Tetragonal Li2PdPbO4 from first principles

This crystal was built from Ag2PdSnO4 (I-4m2; itself made from LiNiO2 by substitution) by replacing Sn by Pb, then replacing Ag by Li.

We optimised the atoms and lattice with plane-wave PBEsol in VASP, keeping the symmetry. For comparison we relaxed it with the machine-learned potential SevenNet-0.

Computing times, on virtual CPUs of a shared server
Method | k-points | One run
PBEsol (VASP) | 11×11×11 | 2.4 min on 4 CPUs
LAK (VASP) | 11×11×11 | 20 min on 2 CPUs
SevenNet-0 | n/a | under 1 s on 1 CPU
One run is the wall time to compute the 8-atom cell from scratch, at fixed geometry with those k-points, plus any analysis of its bands, orbitals and charges, which differs between methods.

A machine-learned potential finds that this structure, once disturbed, distorts and gains at least 54 meV per atom. The density of states is a broadened average over interpolated bands, and can be 20% or more from the value at the Fermi level itself.

The crystal is tetragonal (I-4m2). Its primitive cell in POSCAR format:
Li2PdPbO4
1.0
-2.2275 2.2275 4.4463
2.2275 -2.2275 4.4463
2.2275 2.2275 -4.4463
O Pd Li Pb
4 1 2 1
Direct
0.7478 0.7478 0
0.2522 0.2522 0
0.5188 0.0188 0.5
0.9812 0.4812 0.5
0.75 0.25 0.5
0.25 0.75 0.5
0.5 0.5 0
0 0 0

Method | Formation energy (eV/atom) | Volume per atom (Å³) | Density of states at E_F (states/eV per atom)
PBEsol | −1.202 | 11.03 | 0.21
SevenNet-0 | −1.143 | 11.44 | n/a

It has no band gap in PBEsol, and the states at the Fermi level are mainly Pd d and O p.

At 0 K, SevenNet-0 finds it unstable, with imaginary vibration at the zone centre (down to 47i cm⁻¹).